Relaxed structures: B4As3Sb

Biaxial strain was applied to B4As3Sb in the (001) plane. Positive strain is tensile. Indices refer to the conventional cell of the ordered crystal (Cm). On the cubic axes of the simpler crystal in which As and Sb aren't told apart, (001) is of the type {311}. The atoms and the rest of the lattice relaxed, so that the only stress is the imposed one.

B4As3Sb (Cm), relaxed in PBEsol (Quantum ESPRESSO):
{"group": "Cm", "cell": {"a": 11.472, "b": 3.459, "c": 6.001, "beta": 99.98}, "sites": [["As", "2a", 0.2487, 0, 0.7451], ["As", "2a", 0.2528, 0.5, 0.2559], ["As", "2a", 0.499, 0, 0.5008], ["B", "2a", 0.1844, 0.5, 0.5622], ["B", "2a", 0.1984, 0, 0.066], ["B", "2a", 0.431, 0, 0.793], ["B", "2a", 0.4359, 0.5, 0.3279], ["Sb", "2a", 0.4999, 0.5, 0.999]]}

B4As3Sb (Cm), relaxed in LDA (VASP):
{"group": "Cm", "cell": {"a": 11.405, "b": 3.439, "c": 5.967, "beta": 99.97}, "sites": [["As", "2a", 0.2486, 0, 0.7449], ["As", "2a", 0.253, 0.5, 0.2561], ["As", "2a", 0.499, 0, 0.5008], ["B", "2a", 0.1843, 0.5, 0.5621], ["B", "2a", 0.199, 0, 0.0662], ["B", "2a", 0.4306, 0, 0.792], ["B", "2a", 0.4358, 0.5, 0.3288], ["Sb", "2a", 0.4999, 0.5, 0.9991]]}

B4As3Sb (Cm), relaxed in AM05 (SIESTA):
{"group": "Cm", "cell": {"a": 11.538, "b": 3.48, "c": 6.034, "beta": 99.99}, "sites": [["As", "2a", 0.2486, 0, 0.7451], ["As", "2a", 0.2528, 0.5, 0.2558], ["As", "2a", 0.499, 0, 0.5008], ["B", "2a", 0.1845, 0.5, 0.5622], ["B", "2a", 0.1981, 0, 0.0659], ["B", "2a", 0.4311, 0, 0.7936], ["B", "2a", 0.4359, 0.5, 0.3276], ["Sb", "2a", 0.4999, 0.5, 0.999]]}

B4As3Sb (Cm), -1% biaxial strain in the (001) plane, relaxed in PBEsol (Quantum ESPRESSO):
{"group": "Cm", "cell": {"a": 11.358, "b": 3.425, "c": 6.022, "beta": 99.67}, "sites": [["As", "2a", 0.2484, 0, 0.7453], ["As", "2a", 0.2527, 0.5, 0.2561], ["As", "2a", 0.499, 0, 0.5009], ["B", "2a", 0.1845, 0.5, 0.5621], ["B", "2a", 0.1987, 0, 0.0659], ["B", "2a", 0.4311, 0, 0.7924], ["B", "2a", 0.4361, 0.5, 0.3278], ["Sb", "2a", 0.4996, 0.5, 0.9993]]}

B4As3Sb (Cm), -1% biaxial strain in the (001) plane, relaxed in LDA (VASP):
{"group": "Cm", "cell": {"a": 11.291, "b": 3.404, "c": 5.988, "beta": 99.66}, "sites": [["As", "2a", 0.2484, 0, 0.7451], ["As", "2a", 0.2528, 0.5, 0.2563], ["As", "2a", 0.4989, 0, 0.5009], ["B", "2a", 0.1843, 0.5, 0.5621], ["B", "2a", 0.1992, 0, 0.0661], ["B", "2a", 0.4307, 0, 0.7913], ["B", "2a", 0.436, 0.5, 0.3287], ["Sb", "2a", 0.4997, 0.5, 0.9994]]}

B4As3Sb (Cm), -1% biaxial strain in the (001) plane, relaxed in AM05 (SIESTA):
{"group": "Cm", "cell": {"a": 11.423, "b": 3.445, "c": 6.054, "beta": 99.68}, "sites": [["As", "2a", 0.2484, 0, 0.7454], ["As", "2a", 0.2526, 0.5, 0.2561], ["As", "2a", 0.499, 0, 0.5008], ["B", "2a", 0.1846, 0.5, 0.5621], ["B", "2a", 0.1984, 0, 0.0659], ["B", "2a", 0.4313, 0, 0.793], ["B", "2a", 0.4361, 0.5, 0.3274], ["Sb", "2a", 0.4996, 0.5, 0.9993]]}

B4As3Sb (Cm), -2% biaxial strain in the (001) plane, relaxed in PBEsol (Quantum ESPRESSO):
{"group": "Cm", "cell": {"a": 11.243, "b": 3.39, "c": 6.044, "beta": 99.37}, "sites": [["As", "2a", 0.2482, 0, 0.7455], ["As", "2a", 0.2524, 0.5, 0.2563], ["As", "2a", 0.4989, 0, 0.501], ["B", "2a", 0.1846, 0.5, 0.562], ["B", "2a", 0.1989, 0, 0.0658], ["B", "2a", 0.4313, 0, 0.7918], ["B", "2a", 0.4363, 0.5, 0.3277], ["Sb", "2a", 0.4994, 0.5, 0.9997]]}

B4As3Sb (Cm), -2% biaxial strain in the (001) plane, relaxed in LDA (VASP):
{"group": "Cm", "cell": {"a": 11.177, "b": 3.37, "c": 6.01, "beta": 99.35}, "sites": [["As", "2a", 0.2481, 0, 0.7454], ["As", "2a", 0.2525, 0.5, 0.2566], ["As", "2a", 0.4989, 0, 0.501], ["B", "2a", 0.1845, 0.5, 0.562], ["B", "2a", 0.1995, 0, 0.066], ["B", "2a", 0.4309, 0, 0.7907], ["B", "2a", 0.4362, 0.5, 0.3286], ["Sb", "2a", 0.4994, 0.5, 0.9998]]}

B4As3Sb (Cm), -2% biaxial strain in the (001) plane, relaxed in AM05 (SIESTA):
{"group": "Cm", "cell": {"a": 11.307, "b": 3.41, "c": 6.076, "beta": 99.39}, "sites": [["As", "2a", 0.2482, 0, 0.7456], ["As", "2a", 0.2524, 0.5, 0.2564], ["As", "2a", 0.4989, 0, 0.5009], ["B", "2a", 0.1847, 0.5, 0.562], ["B", "2a", 0.1986, 0, 0.0658], ["B", "2a", 0.4314, 0, 0.7924], ["B", "2a", 0.4363, 0.5, 0.3273], ["Sb", "2a", 0.4994, 0.5, 0.9997]]}

B4As3Sb (Cm), -3% biaxial strain in the (001) plane, relaxed in PBEsol (Quantum ESPRESSO):
{"group": "Cm", "cell": {"a": 11.128, "b": 3.356, "c": 6.067, "beta": 99.06}, "sites": [["As", "2a", 0.248, 0, 0.7458], ["As", "2a", 0.2522, 0.5, 0.2566], ["As", "2a", 0.4988, 0, 0.5011], ["B", "2a", 0.1847, 0.5, 0.562], ["B", "2a", 0.1992, 0, 0.0657], ["B", "2a", 0.4315, 0, 0.7912], ["B", "2a", 0.4365, 0.5, 0.3276], ["Sb", "2a", 0.4991, 0.5, 0.0001]]}

B4As3Sb (Cm), -3% biaxial strain in the (001) plane, relaxed in LDA (VASP):
{"group": "Cm", "cell": {"a": 11.063, "b": 3.335, "c": 6.034, "beta": 99.05}, "sites": [["As", "2a", 0.2479, 0, 0.7456], ["As", "2a", 0.2523, 0.5, 0.2568], ["As", "2a", 0.4988, 0, 0.5011], ["B", "2a", 0.1846, 0.5, 0.5619], ["B", "2a", 0.1998, 0, 0.0659], ["B", "2a", 0.4311, 0, 0.7901], ["B", "2a", 0.4364, 0.5, 0.3284], ["Sb", "2a", 0.4991, 0.5, 0.0002]]}

B4As3Sb (Cm), -3% biaxial strain in the (001) plane, relaxed in AM05 (SIESTA):
{"group": "Cm", "cell": {"a": 11.192, "b": 3.375, "c": 6.098, "beta": 99.08}, "sites": [["As", "2a", 0.2479, 0, 0.7458], ["As", "2a", 0.2522, 0.5, 0.2565], ["As", "2a", 0.4989, 0, 0.501], ["B", "2a", 0.1848, 0.5, 0.5619], ["B", "2a", 0.1989, 0, 0.0656], ["B", "2a", 0.4316, 0, 0.7919], ["B", "2a", 0.4365, 0.5, 0.3272], ["Sb", "2a", 0.4992, 0.5, 0.0001]]}

B4As3Sb (Cm), -3% biaxial strain in the (001) plane, other dimensions held, relaxed in PBEsol (Quantum ESPRESSO):
{"group": "Cm", "cell": {"a": 11.128, "b": 3.356, "c": 5.996, "beta": 99.69}, "sites": [["As", "2a", 0.248, 0, 0.7456], ["As", "2a", 0.2523, 0.5, 0.2565], ["As", "2a", 0.4989, 0, 0.5012], ["B", "2a", 0.1846, 0.5, 0.5617], ["B", "2a", 0.1992, 0, 0.0656], ["B", "2a", 0.4312, 0, 0.7913], ["B", "2a", 0.4364, 0.5, 0.3278], ["Sb", "2a", 0.4994, 0.5, 0.0003]]}

B4As3Sb (Cm), -3% biaxial strain in the (001) plane, other dimensions held, relaxed in LDA (VASP):
{"group": "Cm", "cell": {"a": 11.063, "b": 3.335, "c": 5.961, "beta": 99.68}, "sites": [["As", "2a", 0.2479, 0, 0.7454], ["As", "2a", 0.2524, 0.5, 0.2567], ["As", "2a", 0.4989, 0, 0.5012], ["B", "2a", 0.1845, 0.5, 0.5616], ["B", "2a", 0.1998, 0, 0.0657], ["B", "2a", 0.4308, 0, 0.7902], ["B", "2a", 0.4363, 0.5, 0.3287], ["Sb", "2a", 0.4994, 0.5, 0.0005]]}

B4As3Sb (Cm), -3% biaxial strain in the (001) plane, other dimensions held, relaxed in AM05 (SIESTA):
{"group": "Cm", "cell": {"a": 11.192, "b": 3.375, "c": 6.029, "beta": 99.7}, "sites": [["As", "2a", 0.248, 0, 0.7455], ["As", "2a", 0.2522, 0.5, 0.2565], ["As", "2a", 0.499, 0, 0.5011], ["B", "2a", 0.1847, 0.5, 0.5617], ["B", "2a", 0.1989, 0, 0.0655], ["B", "2a", 0.4314, 0, 0.7919], ["B", "2a", 0.4364, 0.5, 0.3274], ["Sb", "2a", 0.4994, 0.5, 0.0003]]}
